Relaxed structures: Nb3Ru6Ti2Al

In Nb3Ru6Ti2Al, every Ti atom was replaced by Ni or Ag. Each began in the structure of Nb3Ru6Ti2Al, and the atoms and the lattice relaxed within its symmetry.

Nb3Ru6Ti2Al (Immm), relaxed in r2SCAN:
{"group": "Immm", "cell": {"a": 4.383, "b": 6.197, "c": 13.181}, "sites": [["Al", "2d", 0, 0.5, 0], ["Nb", "2a", 0, 0, 0], ["Nb", "4i", 0, 0, 0.3354], ["Ru", "4h", 0, 0.2493, 0.5], ["Ru", "8l", 0, 0.2503, 0.1664], ["Ti", "4j", 0, 0.5, 0.3329]]}

Nb3Ru6Ti2Al (Immm), relaxed in PBEsol:
{"group": "Immm", "cell": {"a": 4.359, "b": 6.162, "c": 13.1}, "sites": [["Al", "2d", 0, 0.5, 0], ["Nb", "2a", 0, 0, 0], ["Nb", "4i", 0, 0, 0.3352], ["Ru", "4h", 0, 0.2495, 0.5], ["Ru", "8l", 0, 0.2502, 0.1665], ["Ti", "4j", 0, 0.5, 0.333]]}

Nb3Ru6Ti2Al (Immm), relaxed in r2SCAN+rVV10:
{"group": "Immm", "cell": {"a": 4.372, "b": 6.183, "c": 13.147}, "sites": [["Al", "2d", 0, 0.5, 0], ["Nb", "2a", 0, 0, 0], ["Nb", "4i", 0, 0, 0.3354], ["Ru", "4h", 0, 0.2493, 0.5], ["Ru", "8l", 0, 0.2503, 0.1664], ["Ti", "4j", 0, 0.5, 0.3329]]}

Nb3Ru6Ti2Al (Immm), relaxed in HSE03:
{"group": "Immm", "cell": {"a": 4.365, "b": 6.171, "c": 13.125}, "sites": [["Al", "2d", 0, 0.5, 0], ["Nb", "2a", 0, 0, 0], ["Nb", "4i", 0, 0, 0.3352], ["Ru", "4h", 0, 0.2493, 0.5], ["Ru", "8l", 0, 0.2502, 0.1665], ["Ti", "4j", 0, 0.5, 0.3328]]}

Nb3Ru6Ti2Al (Immm), relaxed in HSE06:
{"group": "Immm", "cell": {"a": 4.361, "b": 6.169, "c": 13.118}, "sites": [["Al", "2d", 0, 0.5, 0], ["Nb", "2a", 0, 0, 0], ["Nb", "4i", 0, 0, 0.3352], ["Ru", "4h", 0, 0.2493, 0.5], ["Ru", "8l", 0, 0.2502, 0.1665], ["Ti", "4j", 0, 0.5, 0.3329]]}

Nb3Ru6AlNi2 (Immm), unstable to distortion according to a learned potential, relaxed in PBEsol:
{"group": "Immm", "cell": {"a": 4.267, "b": 6.094, "c": 12.843}, "sites": [["Al", "2d", 0, 0.5, 0], ["Nb", "2a", 0, 0, 0], ["Nb", "4i", 0, 0, 0.3259], ["Ni", "4j", 0, 0.5, 0.3339], ["Ru", "4h", 0, 0.2432, 0.5], ["Ru", "8l", 0, 0.2553, 0.1631]]}

Nb3Ru6AlNi2 (Immm), unstable to distortion according to a learned potential, relaxed in r2SCAN+rVV10:
{"group": "Immm", "cell": {"a": 4.283, "b": 6.099, "c": 12.884}, "sites": [["Al", "2d", 0, 0.5, 0], ["Nb", "2a", 0, 0, 0], ["Nb", "4i", 0, 0, 0.3268], ["Ni", "4j", 0, 0.5, 0.3337], ["Ru", "4h", 0, 0.2439, 0.5], ["Ru", "8l", 0, 0.2548, 0.1632]]}

Nb3Ru6AlNi2 (Immm), unstable to distortion according to a learned potential, relaxed in HSE06:
{"group": "Immm", "cell": {"a": 4.283, "b": 6.082, "c": 12.876}, "sites": [["Al", "2d", 0, 0.5, 0], ["Nb", "2a", 0, 0, 0], ["Nb", "4i", 0, 0, 0.3259], ["Ni", "4j", 0, 0.5, 0.336], ["Ru", "4h", 0, 0.2406, 0.5], ["Ru", "8l", 0, 0.2577, 0.1633]]}

Nb3Ru6AlAg2 (Immm), relaxed in PBEsol:
{"group": "Immm", "cell": {"a": 4.351, "b": 6.24, "c": 13.09}, "sites": [["Ag", "4j", 0, 0.5, 0.3351], ["Al", "2d", 0, 0.5, 0], ["Nb", "2a", 0, 0, 0], ["Nb", "4i", 0, 0, 0.3262], ["Ru", "4h", 0, 0.2319, 0.5], ["Ru", "8l", 0, 0.2633, 0.1591]]}

Nb3Ru6AlAg2 (Immm), relaxed in r2SCAN+rVV10:
{"group": "Immm", "cell": {"a": 4.371, "b": 6.242, "c": 13.149}, "sites": [["Ag", "4j", 0, 0.5, 0.3344], ["Al", "2d", 0, 0.5, 0], ["Nb", "2a", 0, 0, 0], ["Nb", "4i", 0, 0, 0.3276], ["Ru", "4h", 0, 0.2331, 0.5], ["Ru", "8l", 0, 0.2626, 0.159]]}

Nb3Ru6AlAg2 (Immm), relaxed in HSE03:
{"group": "Immm", "cell": {"a": 4.372, "b": 6.226, "c": 13.168}, "sites": [["Ag", "4j", 0, 0.5, 0.3335], ["Al", "2d", 0, 0.5, 0], ["Nb", "2a", 0, 0, 0], ["Nb", "4i", 0, 0, 0.3292], ["Ru", "4h", 0, 0.2337, 0.5], ["Ru", "8l", 0, 0.2628, 0.1582]]}

Nb3Ru6AlAg2 (Immm), relaxed in HSE06:
{"group": "Immm", "cell": {"a": 4.371, "b": 6.219, "c": 13.162}, "sites": [["Ag", "4j", 0, 0.5, 0.3334], ["Al", "2d", 0, 0.5, 0], ["Nb", "2a", 0, 0, 0], ["Nb", "4i", 0, 0, 0.3294], ["Ru", "4h", 0, 0.2341, 0.5], ["Ru", "8l", 0, 0.2627, 0.1583]]}

Nb3Ru6AlNi2 (Immm), held on the lattice of Nb3Ru6Ti2Al, relaxed in r2SCAN:
{"group": "Immm", "cell": {"a": 4.383, "b": 6.197, "c": 13.182}, "sites": [["Al", "2d", 0, 0.5, 0], ["Nb", "2a", 0, 0, 0], ["Nb", "4i", 0, 0, 0.3273], ["Ni", "4j", 0, 0.5, 0.333], ["Ru", "4h", 0, 0.2449, 0.5], ["Ru", "8l", 0, 0.2544, 0.1631]]}

Nb3Ru6AlNi2 (Immm), held on the lattice of Nb3Ru6Ti2Al, relaxed in PBEsol:
{"group": "Immm", "cell": {"a": 4.359, "b": 6.162, "c": 13.1}, "sites": [["Al", "2d", 0, 0.5, 0], ["Nb", "2a", 0, 0, 0], ["Nb", "4i", 0, 0, 0.3262], ["Ni", "4j", 0, 0.5, 0.3331], ["Ru", "4h", 0, 0.2444, 0.5], ["Ru", "8l", 0, 0.2549, 0.1629]]}

Nb3Ru6AlNi2 (Immm), held on the lattice of Nb3Ru6Ti2Al, relaxed in r2SCAN+rVV10:
{"group": "Immm", "cell": {"a": 4.373, "b": 6.181, "c": 13.149}, "sites": [["Al", "2d", 0, 0.5, 0], ["Nb", "2a", 0, 0, 0], ["Nb", "4i", 0, 0, 0.3273], ["Ni", "4j", 0, 0.5, 0.333], ["Ru", "4h", 0, 0.245, 0.5], ["Ru", "8l", 0, 0.2543, 0.1632]]}

Nb3Ru6AlNi2 (Immm), held on the lattice of Nb3Ru6Ti2Al, relaxed in HSE06:
{"group": "Immm", "cell": {"a": 4.363, "b": 6.164, "c": 13.121}, "sites": [["Al", "2d", 0, 0.5, 0], ["Nb", "2a", 0, 0, 0], ["Nb", "4i", 0, 0, 0.3268], ["Ni", "4j", 0, 0.5, 0.3363], ["Ru", "4h", 0, 0.2408, 0.5], ["Ru", "8l", 0, 0.2574, 0.1639]]}
